Relaxed structures: La4GeP2Se

The P and Se atoms of La4GeP2Se were arranged in different patterns on the sites that they share. All patterns used one cell of 16 atoms with 6 of these sites, and the atoms and the lattice relaxed.

La4GeP2Se (P2/m), relaxed in r2SCAN (VASP):
{"group": "P2/m", "cell": {"a": 7.512, "b": 4.313, "c": 7.521, "beta": 109.21}, "sites": [["Ge", "1a", 0, 0, 0], ["La", "2m", 0.2409, 0, 0.739], ["La", "2n", 0.2507, 0.5, 0.2578], ["P", "1f", 0, 0.5, 0.5], ["P", "1g", 0.5, 0, 0.5], ["Se", "1e", 0.5, 0.5, 0]]}

La4GeP2Se (P2/m), relaxed in PBEsol (VASP):
{"group": "P2/m", "cell": {"a": 7.394, "b": 4.245, "c": 7.417, "beta": 109.25}, "sites": [["Ge", "1a", 0, 0, 0], ["La", "2m", 0.2432, 0, 0.7387], ["La", "2n", 0.2526, 0.5, 0.2592], ["P", "1f", 0, 0.5, 0.5], ["P", "1g", 0.5, 0, 0.5], ["Se", "1e", 0.5, 0.5, 0]]}

La4GeP2Se (Cmmm), relaxed in r2SCAN (VASP):
{"group": "Cmmm", "cell": {"a": 8.693, "b": 12.289, "c": 4.334}, "sites": [["Ge", "2a", 0, 0, 0], ["La", "4h", 0.2438, 0, 0.5], ["La", "4i", 0, 0.2464, 0], ["P", "4f", 0.25, 0.25, 0.5], ["Se", "2b", 0, 0.5, 0]]}

La4GeP2Se (Cmmm), relaxed in PBEsol (VASP):
{"group": "Cmmm", "cell": {"a": 8.563, "b": 12.098, "c": 4.264}, "sites": [["Ge", "2a", 0, 0, 0], ["La", "4h", 0.2468, 0, 0.5], ["La", "4i", 0, 0.248, 0], ["P", "4f", 0.25, 0.25, 0.5], ["Se", "2b", 0, 0.5, 0]]}

La4GeP2Se (Imma), relaxed in PBEsol (VASP):
{"group": "Imma", "cell": {"a": 8.514, "b": 8.55, "c": 12.077}, "sites": [["Ge", "4d", 0.25, 0.25, 0.75], ["La", "8h", 0, 0.0058, 0.2534], ["La", "8i", 0.2411, 0.25, 0.4978], ["P", "4b", 0, 0, 0.5], ["P", "4c", 0.25, 0.25, 0.25], ["Se", "4a", 0, 0, 0]]}
